Relaxed structures: Al2In2PAsSb2

A uniaxial stress strained Al2In2PAsSb2 along [100]. Positive strain is tensile. Indices refer to the conventional cell of the ordered crystal (Cm). The atoms and the rest of the lattice relaxed, so that the only stress is the imposed one.

Al2In2PAsSb2 (Cm), relaxed in HSE06 (our DFT code):
{"group": "Cm", "cell": {"a": 14.277, "b": 4.278, "c": 7.431, "beta": 99.95}, "sites": [["Al", "2a", 0.054, 0.5, 0.1807], ["Al", "2a", 0.3176, 0, 0.4336], ["As", "2a", 0.4926, 0, 0.481], ["In", "2a", 0.0536, 0, 0.6871], ["In", "2a", 0.3267, 0.5, 0.9503], ["P", "2a", 0.0085, 0, 0.017], ["Sb", "2a", 0.2435, 0.5, 0.2596], ["Sb", "2a", 0.2536, 0, 0.7408]]}

Al2In2PAsSb2 (Cm), relaxed in BEEF-vdW (VASP):
{"group": "Cm", "cell": {"a": 14.494, "b": 4.333, "c": 7.558, "beta": 99.85}, "sites": [["Al", "2a", 0.0536, 0.5, 0.18], ["Al", "2a", 0.3174, 0, 0.4329], ["As", "2a", 0.4917, 0, 0.4787], ["In", "2a", 0.0535, 0, 0.6877], ["In", "2a", 0.3274, 0.5, 0.9515], ["P", "2a", 0.0091, 0, 0.0192], ["Sb", "2a", 0.2429, 0.5, 0.26], ["Sb", "2a", 0.2543, 0, 0.7398]]}

Al2In2PAsSb2 (Cm), relaxed in HISS (our DFT code):
{"group": "Cm", "cell": {"a": 14.208, "b": 4.254, "c": 7.395, "beta": 99.94}, "sites": [["Al", "2a", 0.0541, 0.5, 0.1808], ["Al", "2a", 0.3177, 0, 0.434], ["As", "2a", 0.4929, 0, 0.4821], ["In", "2a", 0.0536, 0, 0.6873], ["In", "2a", 0.3264, 0.5, 0.9496], ["P", "2a", 0.008, 0, 0.0161], ["Sb", "2a", 0.2439, 0.5, 0.2591], ["Sb", "2a", 0.2533, 0, 0.7411]]}

Al2In2PAsSb2 (Cm), -0.5% uniaxial strain along [100], relaxed in HSE06 (our DFT code):
{"group": "Cm", "cell": {"a": 14.206, "b": 4.28, "c": 7.441, "beta": 99.84}, "sites": [["Al", "2a", 0.1826, 0.5, 0.5663], ["Al", "2a", 0.4462, 0, 0.8197], ["As", "2a", 0.0071, 0.5, 0.519], ["In", "2a", 0.1736, 0, 0.0498], ["In", "2a", 0.4467, 0.5, 0.3131], ["P", "2a", 0.4913, 0.5, 0.9831], ["Sb", "2a", 0.2462, 0.5, 0.2589], ["Sb", "2a", 0.2563, 0, 0.74]]}

Al2In2PAsSb2 (Cm), -0.5% uniaxial strain along [100], relaxed in PBEsol (our DFT code):
{"group": "Cm", "cell": {"a": 14.172, "b": 4.267, "c": 7.422, "beta": 99.85}, "sites": [["Al", "2a", 0.182, 0.5, 0.5663], ["Al", "2a", 0.4467, 0, 0.8207], ["As", "2a", 0.0066, 0.5, 0.5191], ["In", "2a", 0.1734, 0, 0.0489], ["In", "2a", 0.447, 0.5, 0.3128], ["P", "2a", 0.4911, 0.5, 0.9833], ["Sb", "2a", 0.2464, 0.5, 0.259], ["Sb", "2a", 0.2568, 0, 0.74]]}

Al2In2PAsSb2 (Cm), -0.5% uniaxial strain along [100], relaxed in r2SCAN (our DFT code):
{"group": "Cm", "cell": {"a": 14.217, "b": 4.284, "c": 7.449, "beta": 99.81}, "sites": [["Al", "2a", 0.1824, 0.5, 0.5665], ["Al", "2a", 0.4462, 0, 0.8196], ["As", "2a", 0.0073, 0.5, 0.5196], ["In", "2a", 0.1737, 0, 0.0496], ["In", "2a", 0.4467, 0.5, 0.3132], ["P", "2a", 0.4912, 0.5, 0.9826], ["Sb", "2a", 0.2461, 0.5, 0.2592], ["Sb", "2a", 0.2564, 0, 0.7397]]}

Al2In2PAsSb2 (Cm), -0.5% uniaxial strain along [100], relaxed in r2SCAN+SOC (our DFT code):
{"group": "Cm", "cell": {"a": 14.216, "b": 4.282, "c": 7.449, "beta": 99.82}, "sites": [["Al", "2a", 0.1823, 0.5, 0.5664], ["Al", "2a", 0.4463, 0, 0.8197], ["As", "2a", 0.0072, 0.5, 0.5196], ["In", "2a", 0.1736, 0, 0.0494], ["In", "2a", 0.4467, 0.5, 0.3133], ["P", "2a", 0.4912, 0.5, 0.9827], ["Sb", "2a", 0.2462, 0.5, 0.2592], ["Sb", "2a", 0.2565, 0, 0.7397]]}

Al2In2PAsSb2 (Cm), -0.5% uniaxial strain along [100], relaxed in HISS (our DFT code):
{"group": "Cm", "cell": {"a": 14.137, "b": 4.257, "c": 7.404, "beta": 99.82}, "sites": [["Al", "2a", 0.1824, 0.5, 0.566], ["Al", "2a", 0.4461, 0, 0.8196], ["As", "2a", 0.0068, 0.5, 0.5179], ["In", "2a", 0.1739, 0, 0.0505], ["In", "2a", 0.4466, 0.5, 0.3129], ["P", "2a", 0.4918, 0.5, 0.9839], ["Sb", "2a", 0.2465, 0.5, 0.2587], ["Sb", "2a", 0.256, 0, 0.7405]]}

Al2In2PAsSb2 (Cm), -1% uniaxial strain along [100], relaxed in HSE06 (our DFT code):
{"group": "Cm", "cell": {"a": 14.134, "b": 4.283, "c": 7.451, "beta": 99.72}, "sites": [["Al", "2a", 0.1827, 0.5, 0.5663], ["Al", "2a", 0.4463, 0, 0.82], ["As", "2a", 0.0069, 0.5, 0.5191], ["In", "2a", 0.1739, 0, 0.0498], ["In", "2a", 0.447, 0.5, 0.3134], ["P", "2a", 0.491, 0.5, 0.9832], ["Sb", "2a", 0.246, 0.5, 0.2587], ["Sb", "2a", 0.2561, 0, 0.7396]]}

Al2In2PAsSb2 (Cm), -1% uniaxial strain along [100], relaxed in PBEsol (our DFT code):
{"group": "Cm", "cell": {"a": 14.1, "b": 4.27, "c": 7.433, "beta": 99.73}, "sites": [["Al", "2a", 0.1822, 0.5, 0.5663], ["Al", "2a", 0.447, 0, 0.821], ["As", "2a", 0.0063, 0.5, 0.519], ["In", "2a", 0.1737, 0, 0.049], ["In", "2a", 0.4473, 0.5, 0.313], ["P", "2a", 0.4909, 0.5, 0.9833], ["Sb", "2a", 0.2462, 0.5, 0.2588], ["Sb", "2a", 0.2566, 0, 0.7396]]}

Al2In2PAsSb2 (Cm), -1% uniaxial strain along [100], relaxed in r2SCAN (our DFT code):
{"group": "Cm", "cell": {"a": 14.145, "b": 4.286, "c": 7.46, "beta": 99.7}, "sites": [["Al", "2a", 0.1825, 0.5, 0.5664], ["Al", "2a", 0.4464, 0, 0.8199], ["As", "2a", 0.007, 0.5, 0.5196], ["In", "2a", 0.174, 0, 0.0496], ["In", "2a", 0.447, 0.5, 0.3135], ["P", "2a", 0.4909, 0.5, 0.9827], ["Sb", "2a", 0.2459, 0.5, 0.259], ["Sb", "2a", 0.2563, 0, 0.7393]]}

Al2In2PAsSb2 (Cm), -1% uniaxial strain along [100], relaxed in r2SCAN+SOC (our DFT code):
{"group": "Cm", "cell": {"a": 14.144, "b": 4.285, "c": 7.459, "beta": 99.7}, "sites": [["Al", "2a", 0.1825, 0.5, 0.5664], ["Al", "2a", 0.4465, 0, 0.8201], ["As", "2a", 0.0069, 0.5, 0.5196], ["In", "2a", 0.1739, 0, 0.0495], ["In", "2a", 0.447, 0.5, 0.3135], ["P", "2a", 0.4909, 0.5, 0.9828], ["Sb", "2a", 0.2459, 0.5, 0.2589], ["Sb", "2a", 0.2563, 0, 0.7392]]}

Al2In2PAsSb2 (Cm), -1% uniaxial strain along [100], relaxed in HISS (our DFT code):
{"group": "Cm", "cell": {"a": 14.066, "b": 4.26, "c": 7.414, "beta": 99.71}, "sites": [["Al", "2a", 0.1826, 0.5, 0.566], ["Al", "2a", 0.4462, 0, 0.8199], ["As", "2a", 0.0066, 0.5, 0.5179], ["In", "2a", 0.1741, 0, 0.0505], ["In", "2a", 0.4469, 0.5, 0.3132], ["P", "2a", 0.4915, 0.5, 0.984], ["Sb", "2a", 0.2463, 0.5, 0.2584], ["Sb", "2a", 0.2558, 0, 0.7401]]}

Al2In2PAsSb2 (Cm), -1.5% uniaxial strain along [100], relaxed in HSE06 (our DFT code):
{"group": "Cm", "cell": {"a": 14.063, "b": 4.286, "c": 7.462, "beta": 99.61}, "sites": [["Al", "2a", 0.1829, 0.5, 0.5662], ["Al", "2a", 0.4465, 0, 0.8204], ["As", "2a", 0.0066, 0.5, 0.5191], ["In", "2a", 0.1742, 0, 0.0498], ["In", "2a", 0.4473, 0.5, 0.3137], ["P", "2a", 0.4908, 0.5, 0.9832], ["Sb", "2a", 0.2458, 0.5, 0.2584], ["Sb", "2a", 0.256, 0, 0.7391]]}

Al2In2PAsSb2 (Cm), -1.5% uniaxial strain along [100], relaxed in PBEsol (our DFT code):
{"group": "Cm", "cell": {"a": 14.029, "b": 4.274, "c": 7.444, "beta": 99.62}, "sites": [["Al", "2a", 0.1824, 0.5, 0.5663], ["Al", "2a", 0.4472, 0, 0.8214], ["As", "2a", 0.006, 0.5, 0.519], ["In", "2a", 0.174, 0, 0.0491], ["In", "2a", 0.4476, 0.5, 0.3132], ["P", "2a", 0.4906, 0.5, 0.9833], ["Sb", "2a", 0.2459, 0.5, 0.2585], ["Sb", "2a", 0.2564, 0, 0.7392]]}

Al2In2PAsSb2 (Cm), -1.5% uniaxial strain along [100], relaxed in r2SCAN (our DFT code):
{"group": "Cm", "cell": {"a": 14.074, "b": 4.289, "c": 7.471, "beta": 99.59}, "sites": [["Al", "2a", 0.1827, 0.5, 0.5664], ["Al", "2a", 0.4466, 0, 0.8203], ["As", "2a", 0.0067, 0.5, 0.5196], ["In", "2a", 0.1743, 0, 0.0496], ["In", "2a", 0.4473, 0.5, 0.3138], ["P", "2a", 0.4907, 0.5, 0.9827], ["Sb", "2a", 0.2457, 0.5, 0.2587], ["Sb", "2a", 0.2561, 0, 0.7388]]}

Al2In2PAsSb2 (Cm), -1.5% uniaxial strain along [100], relaxed in BEEF-vdW (VASP):
{"group": "Cm", "cell": {"a": 14.276, "b": 4.341, "c": 7.589, "beta": 99.51}, "sites": [["Al", "2a", 0.183, 0.5, 0.5667], ["Al", "2a", 0.4469, 0, 0.8213], ["As", "2a", 0.0074, 0.5, 0.5214], ["In", "2a", 0.1735, 0, 0.0484], ["In", "2a", 0.4473, 0.5, 0.3131], ["P", "2a", 0.4902, 0.5, 0.9811], ["Sb", "2a", 0.2451, 0.5, 0.2593], ["Sb", "2a", 0.2566, 0, 0.7386]]}

Al2In2PAsSb2 (Cm), -1.5% uniaxial strain along [100], relaxed in r2SCAN+SOC (our DFT code):
{"group": "Cm", "cell": {"a": 14.073, "b": 4.288, "c": 7.47, "beta": 99.59}, "sites": [["Al", "2a", 0.1826, 0.5, 0.5663], ["Al", "2a", 0.4466, 0, 0.8204], ["As", "2a", 0.0066, 0.5, 0.5196], ["In", "2a", 0.1742, 0, 0.0495], ["In", "2a", 0.4473, 0.5, 0.3138], ["P", "2a", 0.4907, 0.5, 0.9828], ["Sb", "2a", 0.2457, 0.5, 0.2587], ["Sb", "2a", 0.2561, 0, 0.7389]]}

Al2In2PAsSb2 (Cm), -1.5% uniaxial strain along [100], relaxed in HISS (our DFT code):
{"group": "Cm", "cell": {"a": 13.995, "b": 4.263, "c": 7.424, "beta": 99.6}, "sites": [["Al", "2a", 0.1827, 0.5, 0.5659], ["Al", "2a", 0.4464, 0, 0.8202], ["As", "2a", 0.0063, 0.5, 0.5179], ["In", "2a", 0.1744, 0, 0.0506], ["In", "2a", 0.4472, 0.5, 0.3134], ["P", "2a", 0.4913, 0.5, 0.984], ["Sb", "2a", 0.246, 0.5, 0.2582], ["Sb", "2a", 0.2556, 0, 0.7397]]}

Al2In2PAsSb2 (Cm), -1.5% uniaxial strain along [100], other dimensions held, relaxed in HSE06 (our DFT code):
{"group": "Cm", "cell": {"a": 14.063, "b": 4.278, "c": 7.428, "beta": 99.81}, "sites": [["Al", "2a", 0.1828, 0.5, 0.5664], ["Al", "2a", 0.4465, 0, 0.8204], ["As", "2a", 0.0066, 0.5, 0.5191], ["In", "2a", 0.174, 0, 0.0497], ["In", "2a", 0.4472, 0.5, 0.3135], ["P", "2a", 0.4907, 0.5, 0.983], ["Sb", "2a", 0.246, 0.5, 0.2586], ["Sb", "2a", 0.2562, 0, 0.7393]]}

Al2In2PAsSb2 (Cm), -1.5% uniaxial strain along [100], other dimensions held, relaxed in PBEsol (our DFT code):
{"group": "Cm", "cell": {"a": 14.029, "b": 4.264, "c": 7.407, "beta": 99.82}, "sites": [["Al", "2a", 0.1822, 0.5, 0.5664], ["Al", "2a", 0.4472, 0, 0.8215], ["As", "2a", 0.006, 0.5, 0.5191], ["In", "2a", 0.1737, 0, 0.0488], ["In", "2a", 0.4475, 0.5, 0.3132], ["P", "2a", 0.4906, 0.5, 0.9832], ["Sb", "2a", 0.2461, 0.5, 0.2587], ["Sb", "2a", 0.2567, 0, 0.7392]]}

Al2In2PAsSb2 (Cm), -1.5% uniaxial strain along [100], other dimensions held, relaxed in r2SCAN (our DFT code):
{"group": "Cm", "cell": {"a": 14.074, "b": 4.281, "c": 7.436, "beta": 99.79}, "sites": [["Al", "2a", 0.1826, 0.5, 0.5665], ["Al", "2a", 0.4466, 0, 0.8203], ["As", "2a", 0.0067, 0.5, 0.5197], ["In", "2a", 0.1741, 0, 0.0495], ["In", "2a", 0.4473, 0.5, 0.3136], ["P", "2a", 0.4906, 0.5, 0.9826], ["Sb", "2a", 0.2459, 0.5, 0.2589], ["Sb", "2a", 0.2563, 0, 0.739]]}

Al2In2PAsSb2 (Cm), -1.5% uniaxial strain along [100], other dimensions held, relaxed in r2SCAN+SOC (our DFT code):
{"group": "Cm", "cell": {"a": 14.073, "b": 4.28, "c": 7.435, "beta": 99.79}, "sites": [["Al", "2a", 0.1825, 0.5, 0.5665], ["Al", "2a", 0.4466, 0, 0.8204], ["As", "2a", 0.0067, 0.5, 0.5197], ["In", "2a", 0.174, 0, 0.0494], ["In", "2a", 0.4473, 0.5, 0.3136], ["P", "2a", 0.4906, 0.5, 0.9827], ["Sb", "2a", 0.2459, 0.5, 0.2588], ["Sb", "2a", 0.2563, 0, 0.739]]}

Al2In2PAsSb2 (Cm), -1.5% uniaxial strain along [100], other dimensions held, relaxed in HISS (our DFT code):
{"group": "Cm", "cell": {"a": 13.995, "b": 4.254, "c": 7.391, "beta": 99.79}, "sites": [["Al", "2a", 0.1826, 0.5, 0.5661], ["Al", "2a", 0.4464, 0, 0.8201], ["As", "2a", 0.0063, 0.5, 0.518], ["In", "2a", 0.1742, 0, 0.0505], ["In", "2a", 0.4471, 0.5, 0.3132], ["P", "2a", 0.4913, 0.5, 0.9837], ["Sb", "2a", 0.2462, 0.5, 0.2584], ["Sb", "2a", 0.2558, 0, 0.7399]]}
